Relaxed structures: BaIr

In BaIr, every Ir atom was replaced by Pd, Pt or Au. Each began in the structure of BaIr, and the atoms and the lattice relaxed within its symmetry.

BaIr (R-3m), relaxed in PBEsol (our DFT code):
{"group": "R-3m", "cell": {"a": 4.364, "c": 26.297}, "sites": [["Ba", "6c", 0, 0, 0.0781], ["Ir", "6c", 0, 0, 0.3333]]}

BaIr (R-3m), relaxed in BEEF-vdW (VASP):
{"group": "R-3m", "cell": {"a": 4.46, "c": 26.78}, "sites": [["Ba", "6c", 0, 0, 0.0779], ["Ir", "6c", 0, 0, 0.3333]]}

BaIr (R-3m), relaxed in LDA (GPAW):
{"group": "R-3m", "cell": {"a": 4.32, "c": 25.495}, "sites": [["Ba", "6c", 0, 0, 0.0812], ["Ir", "6c", 0, 0, 0.3333]]}

BaIr (R-3m), relaxed in LAK (VASP):
{"group": "R-3m", "cell": {"a": 4.43, "c": 27.195}, "sites": [["Ba", "6c", 0, 0, 0.0796], ["Ir", "6c", 0, 0, 0.3333]]}

BaIr (R-3m), relaxed in HSE06 (our DFT code):
{"group": "R-3m", "cell": {"a": 4.393, "c": 27.274}, "sites": [["Ba", "6c", 0, 0, 0.0756], ["Ir", "6c", 0, 0, 0.3333]]}

BaPd (R-3m), relaxed in r2SCAN (our DFT code):
{"group": "R-3m", "cell": {"a": 4.613, "c": 25.227}, "sites": [["Ba", "6c", 0, 0, 0.0788], ["Pd", "6c", 0, 0, 0.3331]]}

BaPd (R-3m), relaxed in PBEsol (our DFT code):
{"group": "R-3m", "cell": {"a": 4.557, "c": 24.382}, "sites": [["Ba", "6c", 0, 0, 0.08], ["Pd", "6c", 0, 0, 0.3331]]}

BaPd (R-3m), relaxed in LAK (VASP):
{"group": "R-3m", "cell": {"a": 4.752, "c": 25.319}, "sites": [["Ba", "6c", 0, 0, 0.0798], ["Pd", "6c", 0, 0, 0.3329]]}

BaPd (R-3m), relaxed in HSE06 (our DFT code):
{"group": "R-3m", "cell": {"a": 4.654, "c": 25.106}, "sites": [["Ba", "6c", 0, 0, 0.0782], ["Pd", "6c", 0, 0, 0.3331]]}

BaPt (R-3m), relaxed in PBEsol (our DFT code):
{"group": "R-3m", "cell": {"a": 4.507, "c": 24.751}, "sites": [["Ba", "6c", 0, 0, 0.0812], ["Pt", "6c", 0, 0, 0.3332]]}

BaPt (R-3m), relaxed in LAK (VASP):
{"group": "R-3m", "cell": {"a": 4.648, "c": 25.61}, "sites": [["Ba", "6c", 0, 0, 0.0801], ["Pt", "6c", 0, 0, 0.3332]]}

BaPt (R-3m), relaxed in HSE06 (our DFT code):
{"group": "R-3m", "cell": {"a": 4.585, "c": 25.356}, "sites": [["Ba", "6c", 0, 0, 0.0787], ["Pt", "6c", 0, 0, 0.3332]]}

BaAu (R-3m), relaxed in PBEsol (our DFT code):
{"group": "R-3m", "cell": {"a": 4.813, "c": 23.373}, "sites": [["Au", "6c", 0, 0, 0.3328], ["Ba", "6c", 0, 0, 0.0815]]}

BaAu (R-3m), relaxed in BEEF-vdW (VASP):
{"group": "R-3m", "cell": {"a": 4.992, "c": 23.81}, "sites": [["Au", "6c", 0, 0, 0.3326], ["Ba", "6c", 0, 0, 0.0819]]}

BaAu (R-3m), relaxed in LDA (GPAW):
{"group": "R-3m", "cell": {"a": 4.783, "c": 22.828}, "sites": [["Au", "6c", 0, 0, 0.3327], ["Ba", "6c", 0, 0, 0.0828]]}

BaAu (R-3m), relaxed in LAK (VASP):
{"group": "R-3m", "cell": {"a": 5.033, "c": 24.118}, "sites": [["Au", "6c", 0, 0, 0.3321], ["Ba", "6c", 0, 0, 0.0816]]}

BaAu (R-3m), relaxed in HSE06 (our DFT code):
{"group": "R-3m", "cell": {"a": 4.888, "c": 24.292}, "sites": [["Au", "6c", 0, 0, 0.3329], ["Ba", "6c", 0, 0, 0.0811]]}

BaAu (R-3m), held on the lattice of BaIr, relaxed in r2SCAN (our DFT code):
{"group": "R-3m", "cell": {"a": 4.389, "c": 27.196}, "sites": [["Au", "6c", 0, 0, 0.3151], ["Ba", "6c", 0, 0, 0.0894]]}

BaAu (R-3m), held on the lattice of BaIr, relaxed in PBEsol (our DFT code):
{"group": "R-3m", "cell": {"a": 4.364, "c": 26.3}, "sites": [["Au", "6c", 0, 0, 0.3173], ["Ba", "6c", 0, 0, 0.0884]]}

BaAu (R-3m), held on the lattice of BaIr, relaxed in LAK (VASP):
{"group": "R-3m", "cell": {"a": 4.43, "c": 27.192}, "sites": [["Au", "6c", 0, 0, 0.3081], ["Ba", "6c", 0, 0, 0.0963]]}

BaAu (R-3m), held on the lattice of BaIr, relaxed in HSE06 (our DFT code):
{"group": "R-3m", "cell": {"a": 4.393, "c": 27.286}, "sites": [["Au", "6c", 0, 0, 0.316], ["Ba", "6c", 0, 0, 0.0891]]}
